Trigonal SrCaCl2 from first principles

This crystal was built from SrCaF2 (R-3m) by replacing F by Cl.

The geometry is from r2SCAN (our DFT code, 500 eV cutoff) under symmetry constraints. Values from PBEsol (our DFT code), the machine-learned potential PET-MAD-S 1.6 and the hybrid HSE06 (our DFT code) follow a separate relaxation.

Computing times, on virtual CPUs of a shared AMD EPYC server
Method | k-points | One run
r2SCAN (our DFT code) | 9×9×9 | 31 s on 1 CPU
r2SCAN (GPAW) | 9×9×9 | not given
PBEsol (our DFT code) | 9×9×9 | 28 s on 1 CPU
rSCAN (GPAW) | 9×9×9 | not given
HSE06 (our DFT code) | 7×7×7 | 32 s on 4 CPUs
PET-MAD-S 1.6 | n/a | under 1 s on 1 CPU
One run is the wall time to compute the 4-atom cell from scratch, at fixed geometry with those k-points, plus any analysis of its bands, orbitals and charges, which differs between methods.

A machine-learned potential finds that this structure, once disturbed, distorts and gains at least 49 meV per atom. HSE06 tends to make a metal's bands too wide and its moments too large, so a GGA is often nearer to measurement. The density of states is a broadened average over interpolated bands, and can be 20% or more from the value at the Fermi level itself.

Formation energy (eV/atom): r2SCAN gives −1.929, PBEsol gives −1.725, PET-MAD-S 1.6 gives −1.931, HSE06 gives −1.794
Volume per atom (Å³): r2SCAN gives 36.99, PBEsol gives 35.61, PET-MAD-S 1.6 gives 36.30, HSE06 gives 37.32
Bulk modulus (GPa): PBEsol gives 26, PET-MAD-S 1.6 gives 25, HSE06 gives 24
Density of states at E_F (states/eV per atom): r2SCAN gives 0.36, PBEsol gives 0.42
Shear modulus (GPa): PBEsol gives 7, PET-MAD-S 1.6 gives 9, HSE06 gives 7
Debye temperature from elasticity (K): PBEsol gives 181, PET-MAD-S 1.6 gives 201, HSE06 gives 184
Highest phonon at Γ (cm⁻¹): r2SCAN gives 215, PBEsol gives 222, PET-MAD-S 1.6 gives 203, HSE06 gives 192

It has no band gap in r2SCAN.

At 0 K, r2SCAN finds no imaginary vibration at the zone centre, though PET-MAD-S 1.6 finds it unstable, with imaginary vibration in a supercell of 32 atoms (down to 82i cm⁻¹).

The crystal is trigonal (R-3m). Its primitive cell in POSCAR format:
SrCaCl2
1.0
2.3423 4.057 0
-2.3423 4.057 0
0 -2.7047 7.7844
Cl Ca Sr
2 1 1
Direct
0.3819 0.3819 0.1456
0.6181 0.6181 0.8544
0.5 0.5 0.5
0 0 0